Relaxed structures: Fe2CoPt2Ni

Superlattices of Fe2CoPt2Ni and Fe2MnPt2Ni were built with (001) interfaces. Each has n planes of Co and then n of Mn, and n was varied. Each stands free: its atoms and lattice relaxed, so the two kinds of layer share one in-plane lattice. The two pure crystals are given unstrained, in the same structure.

Fe2CoPt2Ni (P4mm), spin-polarized, relaxed in PBEsol:
{"group": "P4mm", "cell": {"a": 2.636, "c": 10.785}, "sites": [["Co", "1a", 0, 0, 0.6515], ["Fe", "1a", 0, 0, 0.349], ["Fe", "1a", 0, 0, 0.999], ["Ni", "1b", 0.5, 0.5, 0.5036], ["Pt", "1b", 0.5, 0.5, 0.1743], ["Pt", "1b", 0.5, 0.5, 0.8227]]}

Fe4MnCoPt4Ni2 (P4mm), 1 + 1 superlattice, spin-polarized, relaxed in r2SCAN:
{"group": "P4mm", "cell": {"a": 2.715, "c": 21.434}, "sites": [["Co", "1a", 0, 0, 0.8257], ["Fe", "1a", 0, 0, 0.1723], ["Fe", "1a", 0, 0, 0.5019], ["Fe", "1a", 0, 0, 0.6763], ["Fe", "1a", 0, 0, 0.998], ["Mn", "1a", 0, 0, 0.3251], ["Ni", "1b", 0.5, 0.5, 0.2468], ["Ni", "1b", 0.5, 0.5, 0.7525], ["Pt", "1b", 0.5, 0.5, 0.086], ["Pt", "1b", 0.5, 0.5, 0.4152], ["Pt", "1b", 0.5, 0.5, 0.5893], ["Pt", "1b", 0.5, 0.5, 0.9108]]}

Fe4MnCoPt4Ni2 (P4mm), 2 + 2 superlattice, spin-polarized, relaxed in PBEsol:
{"group": "P4mm", "cell": {"a": 2.657, "c": 43.048}, "sites": [["Co", "1a", 0, 0, 0.6637], ["Co", "1a", 0, 0, 0.912], ["Fe", "1a", 0, 0, 0.0855], ["Fe", "1a", 0, 0, 0.25], ["Fe", "1a", 0, 0, 0.3372], ["Fe", "1a", 0, 0, 0.5016], ["Fe", "1a", 0, 0, 0.5888], ["Fe", "1a", 0, 0, 0.7501], ["Fe", "1a", 0, 0, 0.8371], ["Fe", "1a", 0, 0, 0.9984], ["Mn", "1a", 0, 0, 0.1617], ["Mn", "1a", 0, 0, 0.4134], ["Ni", "1b", 0.5, 0.5, 0.1232], ["Ni", "1b", 0.5, 0.5, 0.3749], ["Ni", "1b", 0.5, 0.5, 0.6272], ["Ni", "1b", 0.5, 0.5, 0.8755], ["Pt", "1b", 0.5, 0.5, 0.042], ["Pt", "1b", 0.5, 0.5, 0.2064], ["Pt", "1b", 0.5, 0.5, 0.2936], ["Pt", "1b", 0.5, 0.5, 0.458], ["Pt", "1b", 0.5, 0.5, 0.5453], ["Pt", "1b", 0.5, 0.5, 0.7062], ["Pt", "1b", 0.5, 0.5, 0.7937], ["Pt", "1b", 0.5, 0.5, 0.9546]]}

Fe4MnCoPt4Ni2 (P4mm), 2 + 2 superlattice, spin-polarized, relaxed in r2SCAN:
{"group": "P4mm", "cell": {"a": 2.714, "c": 42.884}, "sites": [["Co", "1a", 0, 0, 0.6638], ["Co", "1a", 0, 0, 0.9119], ["Fe", "1a", 0, 0, 0.0852], ["Fe", "1a", 0, 0, 0.25], ["Fe", "1a", 0, 0, 0.3371], ["Fe", "1a", 0, 0, 0.5019], ["Fe", "1a", 0, 0, 0.5891], ["Fe", "1a", 0, 0, 0.7499], ["Fe", "1a", 0, 0, 0.8372], ["Fe", "1a", 0, 0, 0.9981], ["Mn", "1a", 0, 0, 0.1616], ["Mn", "1a", 0, 0, 0.4135], ["Ni", "1b", 0.5, 0.5, 0.1225], ["Ni", "1b", 0.5, 0.5, 0.3743], ["Ni", "1b", 0.5, 0.5, 0.6272], ["Ni", "1b", 0.5, 0.5, 0.8753], ["Pt", "1b", 0.5, 0.5, 0.0421], ["Pt", "1b", 0.5, 0.5, 0.2066], ["Pt", "1b", 0.5, 0.5, 0.2939], ["Pt", "1b", 0.5, 0.5, 0.4585], ["Pt", "1b", 0.5, 0.5, 0.5456], ["Pt", "1b", 0.5, 0.5, 0.7064], ["Pt", "1b", 0.5, 0.5, 0.7938], ["Pt", "1b", 0.5, 0.5, 0.9545]]}

Fe2MnPt2Ni (P4mm), spin-polarized, not the ground state, relaxed in r2SCAN:
{"group": "P4mm", "cell": {"a": 2.743, "c": 10.689}, "sites": [["Fe", "1a", 0, 0, 0.0017], ["Fe", "1a", 0, 0, 0.3475], ["Mn", "1a", 0, 0, 0.6505], ["Ni", "1b", 0.5, 0.5, 0.4951], ["Pt", "1b", 0.5, 0.5, 0.1763], ["Pt", "1b", 0.5, 0.5, 0.8289]]}
